Relaxed structures: Ti2ZrMoC4

In Ti2ZrMoC4, one Zr atom in 4 was replaced by Sc or Lu. All runs used one cell of 32 atoms, in which the atoms and the lattice relaxed.

Ti2ZrMoC4 (R3m), relaxed in r2SCAN+SOC (our DFT code):
{"group": "R3m", "cell": {"a": 3.131, "c": 30.696}, "sites": [["C", "3a", 0, 0, 0.0016], ["C", "3a", 0, 0, 0.2544], ["C", "3a", 0, 0, 0.496], ["C", "3a", 0, 0, 0.7487], ["Mo", "3a", 0, 0, 0.6279], ["Ti", "3a", 0, 0, 0.122], ["Ti", "3a", 0, 0, 0.3749], ["Zr", "3a", 0, 0, 0.8745]]}

Ti2ZrMoC4 (R3m), relaxed in OFR2 (VASP):
{"group": "R3m", "cell": {"a": 3.125, "c": 30.642}, "sites": [["C", "3a", 0, 0, 0.2513], ["C", "3a", 0, 0, 0.5041], ["C", "3a", 0, 0, 0.7457], ["C", "3a", 0, 0, 0.9983], ["Mo", "3a", 0, 0, 0.3722], ["Ti", "3a", 0, 0, 0.625], ["Ti", "3a", 0, 0, 0.8779], ["Zr", "3a", 0, 0, 0.1255]]}

Ti2ZrMoC4 (R3m), relaxed in HSE06 (our DFT code):
{"group": "R3m", "cell": {"a": 3.112, "c": 30.518}, "sites": [["C", "3a", 0, 0, 0.0016], ["C", "3a", 0, 0, 0.2545], ["C", "3a", 0, 0, 0.4959], ["C", "3a", 0, 0, 0.7486], ["Mo", "3a", 0, 0, 0.6278], ["Ti", "3a", 0, 0, 0.122], ["Ti", "3a", 0, 0, 0.3748], ["Zr", "3a", 0, 0, 0.8747]]}

Sc substituting for Zr in Ti2ZrMoC4 (R3m), 1 in 4, relaxed in r2SCAN (our DFT code):
{"group": "R3m", "cell": {"a": 6.24, "c": 30.765}, "sites": [["C", "3a", 0, 0, 0.0016], ["C", "3a", 0, 0, 0.2543], ["C", "3a", 0, 0, 0.496], ["C", "3a", 0, 0, 0.7487], ["C", "9b", 0.1667, 0.3334, 0.0819], ["C", "9b", 0.1669, 0.3337, 0.8292], ["C", "9b", 0.1669, 0.3338, 0.3349], ["C", "9b", 0.1677, 0.3353, 0.5876], ["Mo", "3a", 0, 0, 0.6284], ["Mo", "9b", 0.0024, 0.5012, 0.6276], ["Sc", "3a", 0, 0, 0.8743], ["Ti", "3a", 0, 0, 0.1223], ["Ti", "3a", 0, 0, 0.375], ["Ti", "9b", 0.1667, 0.3334, 0.7086], ["Ti", "9b", 0.1672, 0.3345, 0.4558], ["Zr", "9b", 0.0005, 0.5002, 0.8744]]}

Sc substituting for Zr in Ti2ZrMoC4 (R3m), 1 in 4, relaxed in PBEsol (our DFT code):
{"group": "R3m", "cell": {"a": 6.19, "c": 30.537}, "sites": [["C", "3a", 0, 0, 0.2514], ["C", "3a", 0, 0, 0.5043], ["C", "3a", 0, 0, 0.7456], ["C", "3a", 0, 0, 0.9982], ["C", "9b", 0.0001, 0.5001, 0.2514], ["C", "9b", 0.0005, 0.5002, 0.9984], ["C", "9b", 0.0022, 0.5011, 0.7458], ["C", "9b", 0.1667, 0.3334, 0.8376], ["Mo", "3a", 0, 0, 0.3716], ["Mo", "9b", 0.168, 0.336, 0.7056], ["Sc", "3a", 0, 0, 0.1257], ["Ti", "3a", 0, 0, 0.625], ["Ti", "3a", 0, 0, 0.8777], ["Ti", "9b", 0, 0.5, 0.6247], ["Ti", "9b", 0.001, 0.5005, 0.8776], ["Zr", "9b", 0.1669, 0.3337, 0.459]]}

Sc substituting for Zr in Ti2ZrMoC4 (R3m), 1 in 4, relaxed in r2SCAN+SOC (our DFT code):
{"group": "R3m", "cell": {"a": 6.24, "c": 30.764}, "sites": [["C", "3a", 0, 0, 0.2513], ["C", "3a", 0, 0, 0.504], ["C", "3a", 0, 0, 0.7457], ["C", "3a", 0, 0, 0.9984], ["C", "9b", 0.0001, 0.5001, 0.2515], ["C", "9b", 0.0004, 0.5002, 0.5042], ["C", "9b", 0.0005, 0.5002, 0.9985], ["C", "9b", 0.002, 0.501, 0.7457], ["Mo", "3a", 0, 0, 0.3716], ["Mo", "9b", 0.1678, 0.3357, 0.7058], ["Sc", "3a", 0, 0, 0.1257], ["Ti", "3a", 0, 0, 0.625], ["Ti", "3a", 0, 0, 0.8777], ["Ti", "9b", 0.0001, 0.5, 0.6248], ["Ti", "9b", 0.0012, 0.5006, 0.8775], ["Zr", "9b", 0.1669, 0.3338, 0.4589]]}

Sc substituting for Zr in Ti2ZrMoC4 (R3m), 1 in 4, relaxed in OFR2 (VASP):
{"group": "R3m", "cell": {"a": 6.228, "c": 30.705}, "sites": [["C", "3a", 0, 0, 0.2513], ["C", "3a", 0, 0, 0.5041], ["C", "3a", 0, 0, 0.7458], ["C", "3a", 0, 0, 0.9983], ["C", "9b", 0.0001, 0.5001, 0.2514], ["C", "9b", 0.0002, 0.5001, 0.5042], ["C", "9b", 0.0004, 0.5002, 0.9984], ["C", "9b", 0.0019, 0.501, 0.7458], ["Mo", "3a", 0, 0, 0.3717], ["Mo", "9b", 0.1677, 0.3354, 0.7058], ["Sc", "3a", 0, 0, 0.1257], ["Ti", "3a", 0, 0, 0.625], ["Ti", "3a", 0, 0, 0.8777], ["Ti", "9b", 0, 0.5, 0.6247], ["Ti", "9b", 0.0011, 0.5005, 0.8775], ["Zr", "9b", 0.1669, 0.3338, 0.459]]}

Sc substituting for Zr in Ti2ZrMoC4 (R3m), 1 in 4, relaxed in HSE06 (our DFT code):
{"group": "R3m", "cell": {"a": 6.201, "c": 30.597}, "sites": [["C", "3a", 0, 0, 0.2513], ["C", "3a", 0, 0, 0.5041], ["C", "3a", 0, 0, 0.7456], ["C", "3a", 0, 0, 0.9983], ["C", "9b", 0.0002, 0.5001, 0.2515], ["C", "9b", 0.0004, 0.5002, 0.9984], ["C", "9b", 0.0005, 0.5003, 0.5043], ["C", "9b", 0.0021, 0.501, 0.7457], ["Mo", "3a", 0, 0, 0.3717], ["Mo", "9b", 0.1676, 0.3352, 0.7057], ["Sc", "3a", 0, 0, 0.1256], ["Ti", "3a", 0, 0, 0.6251], ["Ti", "3a", 0, 0, 0.8776], ["Ti", "9b", 0.0001, 0.5, 0.6249], ["Ti", "9b", 0.0011, 0.5006, 0.8775], ["Zr", "9b", 0.1669, 0.3338, 0.4588]]}

Lu substituting for Zr in Ti2ZrMoC4 (R3m), 1 in 4, relaxed in r2SCAN (our DFT code):
{"group": "R3m", "cell": {"a": 6.259, "c": 30.832}, "sites": [["C", "3a", 0, 0, 0.0016], ["C", "3a", 0, 0, 0.2543], ["C", "3a", 0, 0, 0.4959], ["C", "3a", 0, 0, 0.7486], ["C", "9b", 0.0003, 0.5002, 0.0017], ["C", "9b", 0.003, 0.5015, 0.255], ["C", "9b", 0.167, 0.334, 0.0817], ["C", "9b", 0.1687, 0.3373, 0.8285], ["Lu", "3a", 0, 0, 0.8749], ["Mo", "3a", 0, 0, 0.6283], ["Mo", "9b", 0.1672, 0.3345, 0.9614], ["Ti", "3a", 0, 0, 0.122], ["Ti", "3a", 0, 0, 0.3752], ["Ti", "9b", 0.1667, 0.3334, 0.7084], ["Ti", "9b", 0.167, 0.3339, 0.4554], ["Zr", "9b", 0.0005, 0.5003, 0.8742]]}

Lu substituting for Zr in Ti2ZrMoC4 (R3m), 1 in 4, relaxed in PBEsol (our DFT code):
{"group": "R3m", "cell": {"a": 6.209, "c": 30.603}, "sites": [["C", "3a", 0, 0, 0.2515], ["C", "3a", 0, 0, 0.5043], ["C", "3a", 0, 0, 0.7456], ["C", "3a", 0, 0, 0.9983], ["C", "9b", 0.0005, 0.5003, 0.2516], ["C", "9b", 0.0036, 0.5018, 0.505], ["C", "9b", 0.1668, 0.3335, 0.3315], ["C", "9b", 0.1679, 0.3358, 0.0783], ["Lu", "3a", 0, 0, 0.1252], ["Mo", "3a", 0, 0, 0.3716], ["Mo", "9b", 0.0003, 0.5001, 0.3719], ["Ti", "3a", 0, 0, 0.6248], ["Ti", "3a", 0, 0, 0.8781], ["Ti", "9b", 0.0003, 0.5002, 0.878], ["Ti", "9b", 0.1667, 0.3334, 0.9581], ["Zr", "9b", 0.1669, 0.3338, 0.4591]]}

Lu substituting for Zr in Ti2ZrMoC4 (R3m), 1 in 4, relaxed in r2SCAN+SOC (our DFT code):
{"group": "R3m", "cell": {"a": 6.258, "c": 30.83}, "sites": [["C", "3a", 0, 0, 0.0016], ["C", "3a", 0, 0, 0.2543], ["C", "3a", 0, 0, 0.4959], ["C", "3a", 0, 0, 0.7486], ["C", "9b", 0.0003, 0.5001, 0.0017], ["C", "9b", 0.0028, 0.5014, 0.2549], ["C", "9b", 0.167, 0.3339, 0.0817], ["C", "9b", 0.1686, 0.3372, 0.8286], ["Lu", "3a", 0, 0, 0.8749], ["Mo", "3a", 0, 0, 0.6283], ["Mo", "9b", 0.1672, 0.3343, 0.9614], ["Ti", "3a", 0, 0, 0.122], ["Ti", "3a", 0, 0, 0.3752], ["Ti", "9b", 0.1667, 0.3334, 0.7085], ["Ti", "9b", 0.167, 0.3339, 0.4554], ["Zr", "9b", 0.0005, 0.5002, 0.8742]]}

Lu substituting for Zr in Ti2ZrMoC4 (R3m), 1 in 4, relaxed in OFR2 (VASP):
{"group": "R3m", "cell": {"a": 6.247, "c": 30.77}, "sites": [["C", "3a", 0, 0, 0.0016], ["C", "3a", 0, 0, 0.2542], ["C", "3a", 0, 0, 0.4958], ["C", "3a", 0, 0, 0.7486], ["C", "9b", 0.0003, 0.5001, 0.0018], ["C", "9b", 0.0028, 0.5014, 0.2549], ["C", "9b", 0.1669, 0.3339, 0.0817], ["C", "9b", 0.1685, 0.337, 0.8285], ["Lu", "3a", 0, 0, 0.8749], ["Mo", "3a", 0, 0, 0.6283], ["Mo", "9b", 0.1672, 0.3344, 0.9614], ["Ti", "3a", 0, 0, 0.122], ["Ti", "3a", 0, 0, 0.3753], ["Ti", "9b", 0, 0.5, 0.3752], ["Ti", "9b", 0.1669, 0.3338, 0.4555], ["Zr", "9b", 0.0005, 0.5002, 0.8742]]}

Lu substituting for Zr in Ti2ZrMoC4 (R3m), 1 in 4, relaxed in HSE06 (our DFT code):
{"group": "R3m", "cell": {"a": 6.223, "c": 30.685}, "sites": [["C", "3a", 0, 0, 0.0016], ["C", "3a", 0, 0, 0.2543], ["C", "3a", 0, 0, 0.4959], ["C", "3a", 0, 0, 0.7485], ["C", "9b", 0.0005, 0.5002, 0.0018], ["C", "9b", 0.0042, 0.5021, 0.2552], ["C", "9b", 0.1671, 0.3342, 0.0816], ["C", "9b", 0.1692, 0.3383, 0.8283], ["Lu", "3a", 0, 0, 0.875], ["Mo", "3a", 0, 0, 0.6283], ["Mo", "9b", 0.1676, 0.3352, 0.9615], ["Ti", "3a", 0, 0, 0.122], ["Ti", "3a", 0, 0, 0.3751], ["Ti", "9b", 0.1667, 0.3334, 0.7083], ["Ti", "9b", 0.1669, 0.3338, 0.4554], ["Zr", "9b", 0.0006, 0.5003, 0.8744]]}
